Relaxed structures: HfO2

Hydrostatic pressure was applied to HfO2. The atoms and the lattice relaxed at each pressure.

HfO2 (P21/c), relaxed in r2SCAN (our DFT code):
{"group": "P2_1/c", "cell": {"a": 5.114, "b": 5.182, "c": 5.295, "beta": 99.47}, "sites": [["Hf", "4e", 0.2238, 0.0418, 0.2918], ["O", "4e", 0.052, 0.7423, 0.5215], ["O", "4e", 0.4299, 0.1661, 0.6561]]}

HfO2 (P21/c), relaxed in vdW-DF2 (VASP):
{"group": "P2_1/c", "cell": {"a": 5.221, "b": 5.243, "c": 5.434, "beta": 99.22}, "sites": [["Hf", "4e", 0.2262, 0.0399, 0.2914], ["O", "4e", 0.0508, 0.7439, 0.5269], ["O", "4e", 0.4347, 0.1786, 0.6457]]}

HfO2 (P21/c), at 2 GPa, relaxed in r2SCAN (our DFT code):
{"group": "P2_1/c", "cell": {"a": 5.091, "b": 5.18, "c": 5.263, "beta": 99.32}, "sites": [["Hf", "4e", 0.2233, 0.0415, 0.2917], ["O", "4e", 0.0532, 0.7416, 0.5198], ["O", "4e", 0.4269, 0.1602, 0.6613]]}

HfO2 (P21/c), at 2 GPa, relaxed in PBEsol (our DFT code):
{"group": "P2_1/c", "cell": {"a": 5.072, "b": 5.174, "c": 5.238, "beta": 99.44}, "sites": [["Hf", "4e", 0.2225, 0.0425, 0.2918], ["O", "4e", 0.0541, 0.7411, 0.5185], ["O", "4e", 0.4257, 0.1568, 0.6643]]}

HfO2 (P21/c), at 2 GPa, relaxed in vdW-DF2 (VASP):
{"group": "P2_1/c", "cell": {"a": 5.202, "b": 5.233, "c": 5.409, "beta": 99.2}, "sites": [["Hf", "4e", 0.2257, 0.0397, 0.2915], ["O", "4e", 0.0516, 0.7436, 0.5252], ["O", "4e", 0.4336, 0.1762, 0.6481]]}

HfO2 (P21/c), at 2 GPa, relaxed in HSE06 (VASP):
{"group": "P2_1/c", "cell": {"a": 5.077, "b": 5.142, "c": 5.241, "beta": 99.51}, "sites": [["Hf", "4e", 0.2238, 0.0415, 0.2925], ["O", "4e", 0.0516, 0.7422, 0.5201], ["O", "4e", 0.4292, 0.1648, 0.6571]]}

HfO2 (P21/c), at 4 GPa, relaxed in r2SCAN (our DFT code):
{"group": "P2_1/c", "cell": {"a": 5.066, "b": 5.179, "c": 5.225, "beta": 99.1}, "sites": [["Hf", "4e", 0.223, 0.0411, 0.2916], ["O", "4e", 0.0543, 0.7408, 0.5181], ["O", "4e", 0.4233, 0.1531, 0.6675]]}

HfO2 (P21/c), at 4 GPa, relaxed in PBEsol (our DFT code):
{"group": "P2_1/c", "cell": {"a": 5.046, "b": 5.173, "c": 5.201, "beta": 99.2}, "sites": [["Hf", "4e", 0.2222, 0.0421, 0.2915], ["O", "4e", 0.0552, 0.7404, 0.517], ["O", "4e", 0.4221, 0.1501, 0.67]]}

HfO2 (P21/c), at 4 GPa, relaxed in vdW-DF2 (VASP):
{"group": "P2_1/c", "cell": {"a": 5.182, "b": 5.227, "c": 5.382, "beta": 99.16}, "sites": [["Hf", "4e", 0.2251, 0.0396, 0.2915], ["O", "4e", 0.0527, 0.743, 0.5235], ["O", "4e", 0.4318, 0.1723, 0.6516]]}

HfO2 (P21/c), at 4 GPa, relaxed in HSE06 (VASP):
{"group": "P2_1/c", "cell": {"a": 5.055, "b": 5.141, "c": 5.21, "beta": 99.35}, "sites": [["Hf", "4e", 0.2233, 0.0412, 0.2924], ["O", "4e", 0.0527, 0.7414, 0.5187], ["O", "4e", 0.4261, 0.1588, 0.6624]]}

HfO2 (P21/c), at 6 GPa, relaxed in r2SCAN (our DFT code):
{"group": "P2_1/c", "cell": {"a": 5.041, "b": 5.18, "c": 5.186, "beta": 98.83}, "sites": [["Hf", "4e", 0.2229, 0.0407, 0.2912], ["O", "4e", 0.0552, 0.74, 0.5164], ["O", "4e", 0.4196, 0.1461, 0.6737]]}

HfO2 (P21/c), at 6 GPa, relaxed in PBEsol (our DFT code):
{"group": "P2_1/c", "cell": {"a": 5.019, "b": 5.173, "c": 5.159, "beta": 98.87}, "sites": [["Hf", "4e", 0.2222, 0.0415, 0.291], ["O", "4e", 0.0561, 0.7396, 0.5154], ["O", "4e", 0.4181, 0.1428, 0.6764]]}

HfO2 (P21/c), at 6 GPa, relaxed in vdW-DF2 (VASP):
{"group": "P2_1/c", "cell": {"a": 5.16, "b": 5.224, "c": 5.35, "beta": 99.07}, "sites": [["Hf", "4e", 0.2246, 0.0396, 0.2916], ["O", "4e", 0.0538, 0.7423, 0.5216], ["O", "4e", 0.4292, 0.1668, 0.6565]]}

HfO2 (P21/c), at 6 GPa, relaxed in HSE06 (VASP):
{"group": "P2_1/c", "cell": {"a": 5.032, "b": 5.14, "c": 5.176, "beta": 99.14}, "sites": [["Hf", "4e", 0.2231, 0.0409, 0.2921], ["O", "4e", 0.0536, 0.7408, 0.5172], ["O", "4e", 0.4228, 0.1524, 0.6679]]}
